Relaxed structures: CaCuO2

Biaxial strain was applied to CaCuO2 in the (100) plane. Positive strain is tensile. The atoms and the rest of the lattice relaxed, so that the only stress is the imposed one.

CaCuO2 (P4/mmm), -1.5% biaxial strain in the (100) plane, relaxed in PBEsol (VASP):
{"group": "Pmmm", "cell": {"a": 3.106, "b": 3.767, "c": 3.859}, "sites": [["Ca", "1h", 0.5, 0.5, 0.5], ["Cu", "1a", 0, 0, 0], ["O", "1c", 0, 0, 0.5], ["O", "1e", 0, 0.5, 0]]}

CaCuO2 (P4/mmm), -3% biaxial strain in the (100) plane, relaxed in PBEsol (VASP):
{"group": "Pmmm", "cell": {"a": 3.059, "b": 3.709, "c": 3.897}, "sites": [["Ca", "1h", 0.5, 0.5, 0.5], ["Cu", "1a", 0, 0, 0], ["O", "1c", 0, 0, 0.5], ["O", "1e", 0, 0.5, 0]]}

CaCuO2 (P4/mmm), -4.5% biaxial strain in the (100) plane, relaxed in PBEsol (VASP):
{"group": "Pmmm", "cell": {"a": 3.012, "b": 3.652, "c": 3.937}, "sites": [["Ca", "1h", 0.5, 0.5, 0.5], ["Cu", "1a", 0, 0, 0], ["O", "1c", 0, 0, 0.5], ["O", "1e", 0, 0.5, 0]]}

CaCuO2 (P4/mmm), -4.5% biaxial strain in the (100) plane, other dimensions held, relaxed in PBEsol (VASP):
{"group": "Pmmm", "cell": {"a": 3.012, "b": 3.652, "c": 3.824}, "sites": [["Ca", "1h", 0.5, 0.5, 0.5], ["Cu", "1a", 0, 0, 0], ["O", "1c", 0, 0, 0.5], ["O", "1e", 0, 0.5, 0]]}
